Relaxed structures: MgSn2O3

One point defect at a time was put into MgSn2O3: O vacancy (next to 4 Sn); Mg vacancy; Mg-on-Sn antisite (site 1 of 2). The perfect cell has 24 atoms. Its lattice was held, and the atoms relaxed.

MgSn2O3 (P21/m), relaxed in PBE+D3(BJ) (VASP):
{"group": "P2_1/m", "cell": {"a": 4.238, "b": 4.0, "c": 10.699, "beta": 100.91}, "sites": [["Mg", "2e", 0.2076, 0.75, 0.4638], ["O", "2e", 0.0351, 0.25, 0.0895], ["O", "2e", 0.1472, 0.75, 0.2715], ["O", "2e", 0.2446, 0.25, 0.4737], ["Sn", "2e", 0.215, 0.25, 0.9049], ["Sn", "2e", 0.3862, 0.25, 0.2657]]}

A neutral O vacancy (next to 4 Sn) in MgSn2O3 (P21/m), 24-atom cell, relaxed in PBE+D3(BJ) (VASP):
23
Lattice="-4.2167 4.0004 0.4201 -4.2167 -4.0004 0.4201 3.2429 0 10.2344" pbc="T T T"
Sn -0.971 -0.98 1.118
O -4.168 1 1.347
Sn -5.188 -1.02 1.538
Sn -2.943 -3 2.812
Sn -2.85 1 3.132
O -3.868 -0.969 3.272
O -3.868 2.969 3.272
Mg 0.436 -0.984 4.864
Mg -3.781 -1.017 5.284
O -3.689 1 5.345
O -3.642 -3 5.464
Mg -1.468 -3 5.737
O -1.565 -0.987 5.748
O -1.565 2.987 5.748
Mg -1.349 1 5.845
O -1.295 -3 7.802
O -1.33 1 7.867
Sn -2.332 -1.019 7.981
Sn -2.332 3.019 7.981
Sn 0.046 1 9.561
O -1.011 -1.031 9.727
O -1.011 3.031 9.727
Sn -4.168 1 9.942

A neutral Mg vacancy in MgSn2O3 (P21/m), 24-atom cell, relaxed in PBE+D3(BJ) (VASP):
23
Lattice="-4.2167 4.0004 0.4201 -4.2167 -4.0004 0.4201 3.2429 0 10.2344" pbc="T T T"
Sn -1.206 -1.08 1.011
O -4.437 -3.036 1.24
O -4.172 1.064 1.427
Sn -5.152 -0.896 1.558
O -0.075 -0.836 2.769
Sn -3.053 -3.147 3.068
O -3.831 -1.182 3.146
Sn -3.005 1.477 3.421
O -4.05 0.972 5.064
O -3.312 -3.009 5.195
Mg -3.7 -0.958 5.184
Mg -1.362 -2.871 5.814
Mg -0.723 0.748 5.903
O -1.835 -0.875 6.027
O -5.305 -1.199 6.387
Sn -2.313 2.825 7.667
O -1.405 -2.941 7.884
O -1.161 0.904 7.92
Sn -2.332 -0.926 8.101
Sn 0.033 1.129 9.676
O -1.184 2.954 9.691
O -0.91 -0.953 9.821
Sn -4.348 0.892 10.003

A neutral Mg-on-Sn antisite (site 1 of 2) in MgSn2O3 (P21/m), 24-atom cell, relaxed in PBE+D3(BJ) (VASP):
24
Lattice="-4.2167 4.0004 0.4201 -4.2167 -4.0004 0.4201 3.2429 0 10.2344" pbc="T T T"
Sn -0.958 -0.998 1.1
O -4.129 -3 1.337
O -4.121 1 1.381
Sn -5.174 -1.002 1.52
Sn -2.817 -3 3.097
Sn -2.819 1 3.076
O -3.837 -1.008 3.244
O -3.837 3.008 3.244
Mg 0.437 -1.002 4.848
O -3.632 -3 5.347
Mg -3.78 -0.998 5.268
O -3.636 1 5.36
O -1.53 -1.006 5.713
O -1.53 3.006 5.713
Mg -1.38 1 5.792
Mg -5.597 1 6.236
O -1.281 1 7.789
O -1.341 -3 7.858
Sn -2.309 -0.973 7.974
Sn -2.309 2.973 7.974
Mg -0.582 1 9.639
O -0.975 -0.988 9.711
O -0.975 2.988 9.711
Sn -4.17 1 9.963
